Relaxed structures: Zr2Ni2Sb

The outermost plane of Ni on both faces of a (100) film of Zr2Ni2Sb was replaced by Co, Cu or Au. The film has 15 atoms in its cell. They relaxed, at the in-plane lattice that an earlier step gave it.

A (100) film of Zr2Ni2Sb, about 10 Å thick (on the ordered crystal's own axes), relaxed in PBEsol:
15
Lattice="6.8004 0 0 0 3.6238 0 0 0 22.0917" pbc="T T F"
Zr 4.525 0 6.748
Ni 2.576 1.812 6.843
Sb 0.033 1.812 7.582
Ni 4.275 1.812 8.494
Zr 2.229 0 8.808
Zr 5.678 0 9.902
Ni 0.846 1.812 10.171
Sb 3.4 1.812 11.046
Ni 5.954 1.812 11.921
Zr 1.122 0 12.19
Zr 4.571 0 13.284
Ni 2.525 1.812 13.598
Sb 6.767 1.812 14.51
Ni 4.224 1.812 15.249
Zr 2.276 0 15.344

A (100) film of Zr2Ni2Sb, about 10 Å thick (on the ordered crystal's own axes), relaxed in r2SCAN:
15
Lattice="6.8004 0 0 0 3.6238 0 0 0 22.0917" pbc="T T F"
Zr 4.529 0 6.678
Ni 2.585 1.812 6.773
Sb 0.036 1.812 7.547
Ni 4.275 1.812 8.451
Zr 2.234 0 8.775
Zr 5.675 0 9.888
Ni 0.851 1.812 10.164
Sb 3.4 1.812 11.046
Ni 5.949 1.812 11.927
Zr 1.125 0 12.204
Zr 4.566 0 13.317
Ni 2.526 1.812 13.64
Sb 6.765 1.812 14.545
Ni 4.216 1.812 15.319
Zr 2.271 0 15.414

A (100) film of Zr2Ni2Sb, about 10 Å thick (on the ordered crystal's own axes), with Co for the outermost Ni, relaxed in PBEsol:
15
Lattice="6.8004 0 0 0 3.6238 0 0 0 21.5968" pbc="T T F"
Zr 4.387 0 6.421
Co 2.553 1.812 6.64
Sb 6.771 1.812 7.36
Ni 4.278 1.812 8.259
Zr 2.201 0 8.534
Zr 5.654 0 9.657
Ni 0.83 1.812 9.921
Sb 3.4 1.812 10.798
Ni 5.97 1.812 11.676
Zr 1.146 0 11.939
Zr 4.599 0 13.063
Ni 2.522 1.812 13.338
Sb 0.029 1.812 14.237
Co 4.248 1.812 14.956
Zr 2.414 0 15.176

A (100) film of Zr2Ni2Sb, about 10 Å thick (on the ordered crystal's own axes), with Co for the outermost Ni, relaxed in r2SCAN:
15
Lattice="6.8004 0 0 0 3.6238 0 0 0 21.5968" pbc="T T F"
Zr 4.394 0 6.352
Co 2.567 1.812 6.558
Sb 6.781 1.812 7.336
Ni 4.279 1.812 8.216
Zr 2.209 0 8.498
Zr 5.652 0 9.642
Ni 0.838 1.812 9.919
Sb 3.4 1.812 10.798
Ni 5.962 1.812 11.678
Zr 1.148 0 11.954
Zr 4.591 0 13.099
Ni 2.521 1.812 13.381
Sb 0.019 1.812 14.261
Co 4.233 1.812 15.039
Zr 2.407 0 15.244

A (100) film of Zr2Ni2Sb, about 10 Å thick (on the ordered crystal's own axes), with Cu for the outermost Ni, relaxed in PBEsol:
15
Lattice="6.8004 0 0 0 3.6238 0 0 0 21.5968" pbc="T T F"
Cu 2.602 1.812 6.435
Zr 4.678 0 6.547
Sb 0.111 1.812 7.381
Ni 4.274 1.812 8.208
Zr 2.277 0 8.558
Zr 5.695 0 9.66
Ni 0.876 1.812 9.949
Sb 3.4 1.812 10.798
Ni 5.924 1.812 11.647
Zr 1.105 0 11.937
Zr 4.523 0 13.039
Ni 2.526 1.812 13.389
Sb 6.69 1.812 14.215
Zr 2.122 0 15.05
Cu 4.198 1.812 15.162

A (100) film of Zr2Ni2Sb, about 10 Å thick (on the ordered crystal's own axes), with Cu for the outermost Ni, relaxed in r2SCAN:
15
Lattice="6.8004 0 0 0 3.6238 0 0 0 21.5968" pbc="T T F"
Cu 2.602 1.812 6.361
Zr 4.677 0 6.473
Sb 0.108 1.812 7.346
Ni 4.274 1.812 8.163
Zr 2.282 0 8.524
Zr 5.692 0 9.647
Ni 0.878 1.812 9.939
Sb 3.4 1.812 10.798
Ni 5.923 1.812 11.658
Zr 1.109 0 11.95
Zr 4.518 0 13.073
Ni 2.527 1.812 13.434
Sb 6.692 1.812 14.251
Zr 2.123 0 15.124
Cu 4.199 1.812 15.236

A (100) film of Zr2Ni2Sb, about 10 Å thick (on the ordered crystal's own axes), with Au for the outermost Ni, relaxed in PBEsol:
15
Lattice="6.8004 0 0 0 3.6238 0 0 0 21.5968" pbc="T T F"
Au 2.646 1.812 6.198
Zr 4.737 0 6.502
Sb 0.085 1.812 7.426
Ni 4.291 1.812 8.224
Zr 2.292 0 8.552
Zr 5.683 0 9.673
Ni 0.882 1.812 9.94
Sb 3.4 1.812 10.798
Ni 5.918 1.812 11.656
Zr 1.118 0 11.924
Zr 4.508 0 13.045
Ni 2.509 1.812 13.372
Sb 6.715 1.812 14.171
Zr 2.063 0 15.095
Au 4.154 1.812 15.399

A (100) film of Zr2Ni2Sb, about 10 Å thick (on the ordered crystal's own axes), with Au for the outermost Ni, relaxed in r2SCAN:
15
Lattice="6.8004 0 0 0 3.6238 0 0 0 21.5968" pbc="T T F"
Au 2.652 1.812 6.105
Zr 4.742 0 6.43
Sb 0.084 1.812 7.394
Ni 4.289 1.812 8.184
Zr 2.3 0 8.52
Zr 5.677 0 9.662
Ni 0.883 1.812 9.929
Sb 3.4 1.812 10.798
Ni 5.918 1.812 11.668
Zr 1.124 0 11.934
Zr 4.5 0 13.077
Ni 2.511 1.812 13.413
Sb 6.716 1.812 14.203
Zr 2.059 0 15.167
Au 4.148 1.812 15.492
